Computed properties of PbHgTe2 (C2/m)

PbHgTe2 was modelled from PbZnTe2 (C2/m; itself made from PbTe by substitution) by replacing Zn by Hg.

r2SCAN: meta-GGA DFT (VASP), gave the structure
PBEsol: plane-wave DFT (VASP), relaxed for itself
SevenNet-0: machine-learned potential, relaxed for itself

Computing times, on virtual CPUs of a shared Intel Xeon server
Method | k-points | One run
r2SCAN (VASP) | 5×5×5 | not given
r2SCAN (GPAW) | 5×5×5 | 8.8 min on 8 CPUs
PBEsol (VASP) | 5×5×5 | not given
TASK (VASP) | 5×5×5 | not given
HSE06 (VASP) | 3×3×3 | not given
SevenNet-0 | n/a | under 1 s on 1 CPU
One run is the wall time to compute the 12-atom cell from scratch, at fixed geometry with those k-points, plus any analysis of its bands, orbitals and charges, which differs between methods.

A machine-learned potential finds that this structure, once disturbed, distorts and gains at least 18 meV per atom. The density of states is a broadened average over interpolated bands, and can be 20% or more from the value at the Fermi level itself.

The crystal is monoclinic (C2/m). Its primitive cell in extended XYZ format, in Å:
12
Lattice="3.8269 -6.7953 0.0489 3.8269 6.7953 0.0489 -2.4397 0 7.2727" pbc="T T T"
Hg 2.607 4.315 3.685
Hg 0 0 0
Hg 2.607 -4.315 3.685
Te 4.013 -2.264 5.48
Te 5.279 0 1.904
Te 4.013 2.264 5.48
Te 1.201 -2.264 1.891
Te -0.065 0 5.466
Te 1.201 2.264 1.891
Pb 3.827 -2.151 0.049
Pb 2.607 0 3.685
Pb 3.827 2.151 0.049

At 0 K, SevenNet-0 finds a vibration that is very soft or unstable.

Property | r2SCAN | PBEsol | SevenNet-0
Formation energy (eV/atom) | −0.245 | −0.183 | −0.238
Volume per atom (Å³) | 31.66 | 30.10 | 34.54
Bulk modulus (GPa) | n/a | n/a | 23
Density of states within 0.4 eV of E_F (states/eV per atom) | 0.31 | 0.34 | n/a

It has no band gap in r2SCAN, and the states at the Fermi level are mainly Te p.